Relaxed structures: Pb8S3Se3Te2

One point defect at a time was put into Pb8S3Se3Te2: Se vacancy (site 1 of 3); Pb vacancy (site 3 of 8); F interstitial. The perfect cell has 32 atoms. Its lattice was held, and the atoms relaxed.

Pb8S3Se3Te2 (Pm), relaxed in r2SCAN:
{"group": "Pm", "cell": {"a": 7.566, "b": 4.372, "c": 14.552, "beta": 99.65}, "sites": [["Pb", "1a", 0.2315, 0, 0.7608], ["Pb", "1a", 0.5124, 0, 0.4939], ["Pb", "1a", 0.766, 0, 0.244], ["Pb", "1a", 0.9878, 0, 0.9986], ["Pb", "1b", 0.2348, 0.5, 0.2561], ["Pb", "1b", 0.5049, 0.5, 0.9902], ["Pb", "1b", 0.7701, 0.5, 0.7483], ["Pb", "1b", 0.9859, 0.5, 0.5041], ["S", "1a", 0.877, 0, 0.6269], ["S", "1b", 0.1275, 0.5, 0.8838], ["S", "1b", 0.8744, 0.5, 0.1213], ["Se", "1a", 0.1278, 0, 0.3853], ["Se", "1a", 0.6243, 0, 0.8667], ["Se", "1b", 0.6239, 0.5, 0.3659], ["Te", "1a", 0.3753, 0, 0.1254], ["Te", "1b", 0.3764, 0.5, 0.6289]]}

Pb8S3Se3Te2 (Pm), relaxed in PBEsol:
{"group": "Pm", "cell": {"a": 7.466, "b": 4.321, "c": 14.349, "beta": 99.83}, "sites": [["Pb", "1a", 0.2307, 0, 0.761], ["Pb", "1a", 0.5148, 0, 0.4946], ["Pb", "1a", 0.7679, 0, 0.2445], ["Pb", "1a", 0.9875, 0, 0.9981], ["Pb", "1b", 0.2329, 0.5, 0.256], ["Pb", "1b", 0.5072, 0.5, 0.9908], ["Pb", "1b", 0.7723, 0.5, 0.7489], ["Pb", "1b", 0.9845, 0.5, 0.5041], ["S", "1a", 0.8761, 0, 0.6264], ["S", "1b", 0.1273, 0.5, 0.8845], ["S", "1b", 0.8736, 0.5, 0.1206], ["Se", "1a", 0.128, 0, 0.3861], ["Se", "1a", 0.6231, 0, 0.8653], ["Se", "1b", 0.6229, 0.5, 0.3646], ["Te", "1a", 0.3751, 0, 0.1254], ["Te", "1b", 0.3762, 0.5, 0.6291]]}

Pb8S3Se3Te2 (Pm), relaxed in r2SCAN+rVV10:
{"group": "Pm", "cell": {"a": 7.511, "b": 4.351, "c": 14.453, "beta": 99.76}, "sites": [["Pb", "1a", 0.2336, 0, 0.256], ["Pb", "1a", 0.5057, 0, 0.9904], ["Pb", "1a", 0.7711, 0, 0.7486], ["Pb", "1a", 0.9851, 0, 0.504], ["Pb", "1b", 0.2311, 0.5, 0.7608], ["Pb", "1b", 0.5135, 0.5, 0.4942], ["Pb", "1b", 0.7669, 0.5, 0.2443], ["Pb", "1b", 0.9875, 0.5, 0.9984], ["S", "1a", 0.1277, 0, 0.8844], ["S", "1a", 0.8742, 0, 0.121], ["S", "1b", 0.8766, 0.5, 0.6266], ["Se", "1a", 0.6235, 0, 0.3652], ["Se", "1b", 0.128, 0.5, 0.3858], ["Se", "1b", 0.6237, 0.5, 0.8659], ["Te", "1a", 0.3764, 0, 0.629], ["Te", "1b", 0.3752, 0.5, 0.1254]]}

A neutral Se vacancy (site 1 of 3) in Pb8S3Se3Te2 (Pm), 32-atom cell, spin-polarized, relaxed in r2SCAN (doubtful: the cells may differ in a second way, such as a distortion that only some of them made, so their differences needn't come from the stated change):
31
Lattice="-7.5662 4.3716 -0.0219 7.5662 4.3716 0.0219 2.4807 -4.3716 -14.3395" pbc="T T T"
Pb -4.774 0 -14.267
Pb 2.562 0 -14.336
Pb -1.57 2.017 -14.215
Pb 5.996 2.355 -14.193
S 1.301 -2.155 -12.593
S 1.301 2.155 -12.593
Se 5.014 0 -12.412
Pb 0.19 0 -10.992
Pb 7.674 0 -11.013
Pb 3.553 -2.153 -10.831
Pb 3.553 2.153 -10.831
S 2.428 0 -9.255
Te -1.275 2.189 -9.023
Te 6.292 2.182 -9.001
S 2.505 4.372 -8.953
Pb 1.304 2.244 -7.249
Pb 4.872 4.372 -7.204
Pb 1.304 6.499 -7.249
Pb -2.527 4.372 -7.085
Se -0.009 4.372 -5.566
Se 0.006 0 -5.484
Se -3.792 2.167 -5.196
Se 3.774 2.204 -5.174
Pb -1.248 2.102 -3.659
Pb 2.381 0 -3.573
Pb 6.318 2.269 -3.637
Pb 2.495 4.372 -3.44
Te -2.516 4.372 -1.759
Te 5.043 4.372 -1.66
S 1.316 2.142 -1.611
S 1.316 6.601 -1.611

A neutral Se vacancy (site 1 of 3) in Pb8S3Se3Te2 (Pm), 32-atom cell, spin-polarized, relaxed in PBEsol:
31
Lattice="-7.4659 4.3214 -0.0104 7.4659 4.3214 0.0104 2.4691 -4.3214 -14.1354" pbc="T T T"
Pb -4.8 0 -14.053
Pb 2.567 0 -14.12
Pb -1.393 2.066 -13.944
Pb 6.072 2.256 -13.934
S 1.236 -2.152 -12.51
S 1.236 2.152 -12.51
Se 4.956 0 -12.245
Pb 0.145 0 -10.824
Pb 0.159 4.321 -10.793
Pb 3.541 -2.172 -10.634
Pb 3.541 2.172 -10.634
S 2.446 0 -9.024
Te -1.266 2.154 -8.93
Te 6.2 2.168 -8.92
S 2.471 4.321 -8.877
Pb -6.117 2.145 -7.15
Pb 1.349 2.176 -7.14
Pb 4.88 0 -6.982
Pb 4.843 4.321 -7.006
Se -0.003 0 -5.47
Se 0 4.321 -5.424
Se -3.749 2.155 -5.159
Se 3.717 2.167 -5.149
Pb -1.122 2.125 -3.588
Pb -1.122 6.518 -3.588
Pb 2.335 0 -3.462
Pb 2.385 4.321 -3.418
Te -2.495 4.321 -1.775
S 1.251 2.141 -1.681
S 1.251 6.501 -1.681
Te 4.976 4.321 -1.586

A neutral Se vacancy (site 1 of 3) in Pb8S3Se3Te2 (Pm), 32-atom cell, spin-polarized, relaxed in r2SCAN+rVV10:
31
Lattice="-7.511 4.3513 -0.0144 7.511 4.3513 0.0144 2.4766 -4.3513 -14.2397" pbc="T T T"
Pb 2.553 0 -14.216
Pb -4.781 0 -14.12
Pb -1.495 2.058 -14.081
Pb 6.016 2.293 -14.067
S 1.279 -2.16 -12.554
S 1.279 2.16 -12.554
Se 4.98 0 -12.339
Pb 0.182 0 -10.887
Pb 7.638 0 -10.888
Pb 3.556 -2.211 -10.763
Pb 3.556 2.211 -10.763
S 2.434 0 -9.138
Te -1.267 2.173 -8.978
Te 6.244 2.178 -8.963
S 2.486 4.351 -8.946
Pb -6.178 2.156 -7.228
Pb 1.333 2.195 -7.214
Pb 4.863 4.351 -7.086
Pb -2.554 4.351 -7.032
Se 0.001 0 -5.498
Se -0.008 4.351 -5.509
Se -3.76 2.162 -5.172
Se 3.751 2.189 -5.158
Pb -1.189 2.125 -3.629
Pb 6.322 2.226 -3.614
Pb 2.349 0 -3.495
Pb 2.433 4.351 -3.412
Te -2.506 4.351 -1.772
S 1.296 2.141 -1.636
Te 5.006 4.351 -1.635
S 1.296 6.561 -1.636

A neutral Pb vacancy (site 3 of 8) in Pb8S3Se3Te2 (Pm), 32-atom cell, relaxed in r2SCAN (doubtful: the cells may differ in a second way, such as a distortion that only some of them made, so their differences needn't come from the stated change):
31
Lattice="-7.5662 4.3716 -0.0219 7.5662 4.3716 0.0219 2.4807 -4.3716 -14.3395" pbc="T T T"
Pb 6.083 -2.163 -14.288
Pb 2.571 0 -14.301
Pb 6.083 2.163 -14.288
Pb 2.503 4.372 -14.201
S 1.343 -2.245 -12.596
S 1.343 2.245 -12.596
Se 4.948 0 -12.49
Se -2.526 0 -12.428
Pb 0.092 0 -10.901
Pb -0.013 4.372 -10.752
Pb 3.544 -2.248 -10.722
Pb 3.544 2.248 -10.722
S 2.325 4.372 -9.168
Te -1.248 2.093 -8.966
S 2.543 0 -8.938
Te 6.319 2.279 -8.944
Pb -6.201 2.182 -7.272
Pb 1.365 2.19 -7.25
Pb 4.892 0 -7.123
Se 0.146 0 -5.491
Se 0.051 4.372 -5.501
Se 3.773 2.109 -5.227
Se -3.793 2.263 -5.249
Pb -1.258 2.169 -3.825
Pb 6.308 2.203 -3.804
Pb 2.453 0 -3.646
Pb 2.36 4.372 -3.46
Te -2.448 4.372 -1.791
Te 5.109 4.372 -1.781
S 1.335 2.301 -1.631
S 1.335 6.442 -1.631

A neutral Pb vacancy (site 3 of 8) in Pb8S3Se3Te2 (Pm), 32-atom cell, relaxed in PBEsol:
31
Lattice="-7.4659 4.3214 -0.0104 7.4659 4.3214 0.0104 2.4691 -4.3214 -14.1354" pbc="T T T"
Pb -4.921 0 -14.084
Pb 2.543 0 -14.112
Pb 6.087 -2.152 -14.042
Pb 6.087 2.152 -14.042
S 1.269 -2.184 -12.45
S 1.269 2.184 -12.45
Se 4.891 0 -12.291
Se -2.493 0 -12.235
Pb 0.166 0 -10.752
Pb 3.536 -2.209 -10.569
Pb 3.536 2.209 -10.569
Pb -0.006 4.321 -10.568
S 2.334 4.321 -8.99
S 2.505 0 -8.835
Te -1.27 2.042 -8.805
Te 6.196 2.279 -8.795
Pb -6.066 2.148 -7.151
Pb 1.4 2.174 -7.141
Pb 4.873 0 -7.022
Se 0.106 0 -5.432
Se 0.039 4.321 -5.439
Se 3.721 2.122 -5.158
Se -3.745 2.199 -5.168
Pb -1.154 2.134 -3.716
Pb 6.312 2.188 -3.705
Pb 2.402 0 -3.588
Pb 2.362 4.321 -3.473
Te -2.455 4.321 -1.778
Te 5.01 4.321 -1.762
S 1.266 2.206 -1.659
S 1.266 6.437 -1.659

A neutral Pb vacancy (site 3 of 8) in Pb8S3Se3Te2 (Pm), 32-atom cell, relaxed in r2SCAN+rVV10:
31
Lattice="-7.511 4.3513 -0.0144 7.511 4.3513 0.0144 2.4766 -4.3513 -14.2397" pbc="T T T"
Pb 6.09 -2.163 -14.165
Pb -4.978 0 -14.167
Pb 2.558 0 -14.21
Pb 6.09 2.163 -14.165
S 1.301 -2.207 -12.526
S 1.301 2.207 -12.526
Se 4.917 0 -12.387
Se -2.509 0 -12.332
Pb 0.136 0 -10.831
Pb -0.007 4.351 -10.654
Pb 3.546 -2.229 -10.648
Pb 3.546 2.229 -10.648
S 2.342 4.351 -9.065
S 2.522 0 -8.891
Te -1.266 2.07 -8.877
Te 6.245 2.282 -8.862
Pb -6.121 2.161 -7.215
Pb 1.39 2.19 -7.2
Pb 4.887 0 -7.081
Se 0.12 0 -5.461
Se 0.043 4.351 -5.472
Se 3.744 2.131 -5.195
Se -3.767 2.221 -5.21
Pb -1.201 2.148 -3.774
Pb 6.31 2.204 -3.76
Pb 2.425 0 -3.616
Pb 2.366 4.351 -3.482
Te -2.453 4.351 -1.783
Te 5.052 4.351 -1.771
S 1.296 2.243 -1.645
S 1.296 6.46 -1.645

A neutral F interstitial in Pb8S3Se3Te2 (Pm), 32-atom cell, relaxed in r2SCAN (doubtful: the cells may differ in a second way, such as a distortion that only some of them made, so their differences needn't come from the stated change):
33
Lattice="-7.5662 4.3716 -0.0219 7.5662 4.3716 0.0219 2.4807 -4.3716 -14.3395" pbc="T T T"
Pb 2.565 -4.309 -14.321
Pb 2.565 0.069 -14.321
Pb 6.151 -2.12 -14.206
S 1.282 -2.12 -12.601
S 1.301 2.252 -12.588
Se -2.566 0.065 -12.458
Se 5 0.067 -12.437
Pb 0.111 0.058 -10.979
Pb 7.677 0.074 -10.957
Pb 3.554 -2.12 -10.782
Pb 3.519 2.252 -10.747
Te 6.253 2.252 -9.081
S 2.46 0.098 -9.032
Te -1.25 2.252 -9.028
S 2.46 4.407 -9.032
Pb 1.257 -2.12 -7.327
Pb 4.835 0.062 -7.223
Pb 4.835 4.442 -7.223
Pb 1.24 2.252 -7.081
Se -0.111 -0.075 -5.645
Se -0.111 4.579 -5.645
Se -3.925 2.252 -5.372
Se 3.91 2.252 -5.285
F 1.115 2.252 -4.321
Pb -1.372 2.252 -3.899
Pb 6.367 2.252 -3.717
Pb 2.267 0.24 -3.593
Pb 2.267 4.264 -3.593
Te -2.516 4.421 -1.838
Te 5.05 4.454 -1.816
S 1.274 6.624 -1.653
S 1.384 2.252 -1.423
Pb 3.579 6.624 -0.001

A neutral F interstitial in Pb8S3Se3Te2 (Pm), 32-atom cell, relaxed in PBEsol:
33
Lattice="-7.4659 4.3214 -0.0104 7.4659 4.3214 0.0104 2.4691 -4.3214 -14.1354" pbc="T T T"
Pb 2.539 -4.251 -14.118
Pb 2.539 0.06 -14.118
Pb 6.065 2.226 -14.073
Pb 6.088 -2.095 -14.019
S 1.221 -2.095 -12.493
S 1.258 2.226 -12.46
Se -2.536 0.061 -12.264
Se 4.93 0.07 -12.254
Pb 0.13 0.07 -10.803
Pb 7.596 0.061 -10.792
Pb 3.527 -2.095 -10.608
Pb 3.486 2.226 -10.614
Te 6.171 2.226 -8.969
S 2.423 0.088 -8.904
Te -1.239 2.226 -8.916
S 2.423 4.364 -8.904
Pb 1.281 -2.095 -7.227
Pb 4.791 0.074 -7.093
Pb 4.791 4.378 -7.093
Pb 1.287 2.226 -6.962
Se -0.113 -0.071 -5.565
Se -0.113 4.523 -5.565
Se -3.857 2.226 -5.261
Se 3.875 2.226 -5.232
F 1.146 2.226 -4.324
Pb -1.266 2.226 -3.806
Pb 6.345 2.226 -3.623
Pb 2.258 0.174 -3.521
Pb 2.258 4.279 -3.521
Te -2.508 4.377 -1.808
Te 4.958 4.397 -1.798
S 1.244 6.548 -1.693
S 1.303 2.226 -1.457

A neutral F interstitial in Pb8S3Se3Te2 (Pm), 32-atom cell, relaxed in r2SCAN+rVV10:
33
Lattice="-7.511 4.3513 -0.0144 7.511 4.3513 0.0144 2.4766 -4.3513 -14.2397" pbc="T T T"
Pb 2.548 -4.282 -14.223
Pb 2.548 0.062 -14.223
Pb 6.064 2.242 -14.209
Pb 6.12 -2.11 -14.118
S 1.245 -2.11 -12.558
S 1.273 2.242 -12.528
Se -2.554 0.066 -12.363
Se 4.957 0.066 -12.349
Pb 0.119 0.066 -10.89
Pb 7.63 0.066 -10.875
Pb 3.543 -2.11 -10.697
Pb 3.506 2.242 -10.684
S 2.437 0.097 -8.968
Te -1.243 2.242 -8.975
Te 6.209 2.242 -9.024
S 2.437 4.386 -8.968
Pb 1.279 -2.11 -7.276
Pb 4.816 0.069 -7.154
Pb 4.816 4.414 -7.154
Pb 1.274 2.242 -7.02
Se -0.111 -0.075 -5.604
Se -0.111 4.558 -5.604
Se -3.882 2.242 -5.306
Se 3.898 2.242 -5.266
F 1.139 2.242 -4.333
Pb -1.292 2.242 -3.844
Pb 6.362 2.242 -3.667
Pb 2.264 0.205 -3.561
Pb 2.264 4.278 -3.561
Te -2.517 4.405 -1.823
Te 4.994 4.43 -1.809
S 1.26 6.593 -1.682
S 1.327 2.242 -1.445
